Relaxed structures: InGaSTe

In InGaSTe, a fraction x of the Ga atoms was replaced by Al. Every composition used one cell of 8 atoms with 2 of these sites, and the atoms and the lattice relaxed.

InGaSTe (Pm), relaxed in vdW-DF3-opt1 (Quantum ESPRESSO):
{"group": "Pm", "cell": {"a": 4.782, "b": 4.074, "c": 10.665, "beta": 91.53}, "sites": [["Ga", "1a", 0.1196, 0, 0.122], ["Ga", "1a", 0.911, 0, 0.9022], ["In", "1b", 0.4326, 0.5, 0.6083], ["In", "1b", 0.6294, 0.5, 0.3654], ["S", "1a", 0.9465, 0, 0.3256], ["S", "1b", 0.3937, 0.5, 0.153], ["Te", "1a", 0.0223, 0, 0.6528], ["Te", "1b", 0.545, 0.5, 0.8707]]}

In2AlGaS2Te2 (Pm), relaxed in vdW-DF3-opt1 (Quantum ESPRESSO):
{"group": "Pm", "cell": {"a": 4.66, "b": 4.078, "c": 10.778, "beta": 91.08}, "sites": [["Al", "1a", 0.9085, 0, 0.8997], ["Ga", "1a", 0.1151, 0, 0.1229], ["In", "1b", 0.4382, 0.5, 0.6077], ["In", "1b", 0.63, 0.5, 0.3642], ["S", "1a", 0.9598, 0, 0.3291], ["S", "1b", 0.4047, 0.5, 0.1525], ["Te", "1a", 0.0127, 0, 0.6528], ["Te", "1b", 0.531, 0.5, 0.8711]]}
